Relaxed structures: MgSiTe3

In MgSiTe3, one Si atom in 7 was replaced by Al, Ge or Bi. All runs used one cell of 35 atoms, in which the atoms and the lattice relaxed.

Al substituting for Si in MgSiTe3 (R3m), 1 in 7, relaxed in rVV10:
{"group": "R3", "cell": {"a": 10.558, "c": 31.032}, "sites": [["Al", "3a", 0, 0, 0.1101], ["Mg", "3a", 0, 0, 0.3195], ["Mg", "9b", 0.0485, 0.2404, 0.9853], ["Mg", "9b", 0.1447, 0.7174, 0.3197], ["Si", "9b", 0.0463, 0.2379, 0.7769], ["Si", "9b", 0.1426, 0.7156, 0.1101], ["Te", "3a", 0, 0, 0.4908], ["Te", "3a", 0, 0, 0.7194], ["Te", "3a", 0, 0, 0.9317], ["Te", "9b", 0.0474, 0.2389, 0.3853], ["Te", "9b", 0.0483, 0.2426, 0.1587], ["Te", "9b", 0.0523, 0.2375, 0.5979], ["Te", "9b", 0.1411, 0.7119, 0.4917], ["Te", "9b", 0.142, 0.712, 0.9308], ["Te", "9b", 0.1446, 0.7143, 0.7198]]}

Ge substituting for Si in MgSiTe3 (R3m), 1 in 7, relaxed in rVV10:
{"group": "R3", "cell": {"a": 10.583, "c": 31.0}, "sites": [["Ge", "3a", 0, 0, 0.1733], ["Mg", "3a", 0, 0, 0.9667], ["Mg", "9b", 0.0496, 0.8052, 0.6336], ["Mg", "9b", 0.1428, 0.4299, 0.9663], ["Si", "9b", 0.0478, 0.8089, 0.8425], ["Si", "9b", 0.1428, 0.4304, 0.1758], ["Te", "3a", 0, 0, 0.3545], ["Te", "3a", 0, 0, 0.5654], ["Te", "3a", 0, 0, 0.7949], ["Te", "9b", 0.046, 0.8092, 0.4607], ["Te", "9b", 0.0498, 0.8017, 0.2345], ["Te", "9b", 0.0522, 0.8145, 0.0222], ["Te", "9b", 0.1332, 0.4159, 0.7923], ["Te", "9b", 0.1414, 0.4306, 0.5665], ["Te", "9b", 0.1461, 0.4318, 0.3538]]}

Bi substituting for Si in MgSiTe3 (R3m), 1 in 7, relaxed in rVV10:
{"group": "R3", "cell": {"a": 10.735, "c": 30.562}, "sites": [["Bi", "3a", 0, 0, 0.744], ["Mg", "3a", 0, 0, 0.5368], ["Mg", "9b", 0.0647, 0.8152, 0.2073], ["Mg", "9b", 0.1488, 0.4253, 0.5396], ["Si", "9b", 0.0455, 0.808, 0.4137], ["Si", "9b", 0.1431, 0.4386, 0.7455], ["Te", "3a", 0, 0, 0.1378], ["Te", "3a", 0, 0, 0.3655], ["Te", "3a", 0, 0, 0.9264], ["Te", "9b", 0.041, 0.8057, 0.0305], ["Te", "9b", 0.0443, 0.7913, 0.8081], ["Te", "9b", 0.046, 0.8172, 0.5958], ["Te", "9b", 0.1177, 0.3975, 0.3601], ["Te", "9b", 0.1419, 0.4314, 0.1387], ["Te", "9b", 0.1519, 0.4212, 0.9239]]}
